Crystal record: Sn2Ge2SSe2Te (Pmm2)

This crystal was modelled from Pb4SSe2Te (Pmm2; itself made from PbSe by substitution) by replacing 50% of the Pb by Sn in an ordered pattern, then replacing Pb by Ge.

Method
The geometry is from r2SCAN (our DFT code, 500 eV cutoff) under symmetry constraints. Values from PBEsol (our DFT code) and the machine-learned potential PET-MAD-S 1.6 follow a separate relaxation.

Computing times, on virtual CPUs of a shared AMD EPYC server
Method | k-points | One run
r2SCAN (our DFT code) | 9×7×5 | 2.6 min on 1 CPU
PBEsol (our DFT code) | 9×7×5 | 75 s on 1 CPU
MS-B86bl (VASP) | 9×7×5 | not given
r2SCAN+SOC (our DFT code) | 9×7×5 | 2.4 min on 2 CPUs
HSE06 (our DFT code) | 9×7×5 | 82 s on 8 CPUs
PET-MAD-S 1.6 | n/a | under 1 s on 1 CPU
One run is the wall time to compute the 8-atom cell from scratch, at fixed geometry with those k-points, plus any analysis of its bands, orbitals and charges, which differs between methods.

A machine-learned potential finds that this structure, once disturbed, distorts and gains at least 30 meV per atom. The formation energy's elemental references include the S8 molecule.

Structure
data_Sn2Ge2SSe2Te
_symmetry_space_group_name_H-M 'Pmm2'
_symmetry_Int_Tables_number 25
_cell_length_a 4.047
_cell_length_b 5.974
_cell_length_c 8.749
_cell_angle_alpha 90
_cell_angle_beta 90
_cell_angle_gamma 90
loop_
_atom_site_label
_atom_site_fract_x
_atom_site_fract_y
_atom_site_fract_z
S1 0 0.5 0.5128
Se1 0 0.5 0.014
Se2 0.5 0 0.2849
Te1 0.5 0 0.776
Ge1 0 0 0.9903
Sn1 0.5 0.5 0.2343
Ge2 0 0 0.4732
Sn2 0.5 0.5 0.7145

Properties
Property | Method and value
Formation energy (eV/atom) | r2SCAN gives −0.207, PBEsol gives −0.265, PET-MAD-S 1.6 gives −0.217
Volume per atom (Å³) | r2SCAN gives 26.44, PBEsol gives 24.76, PET-MAD-S 1.6 gives 26.38
Highest TO phonon at Γ (cm⁻¹) | r2SCAN gives 223, PBEsol gives 200, PET-MAD-S 1.6 gives 212

It has no band gap in r2SCAN. The hybrid M08-HX in the program VASP has no result, as it failed a test of convergence.

Stability
The polar vibrations of monochalcogenides of Ge, Sn or Pb are sensitive to the pseudopotential, the basis and, with a narrow gap or none, the k-mesh. Under one functional, two programs can differ on them by tens of cm⁻¹, and even on whether the cell is stable, so a difference between methods needn't come from the functional. At 0 K, r2SCAN finds it unstable, with imaginary vibration at the zone centre (down to 143i cm⁻¹).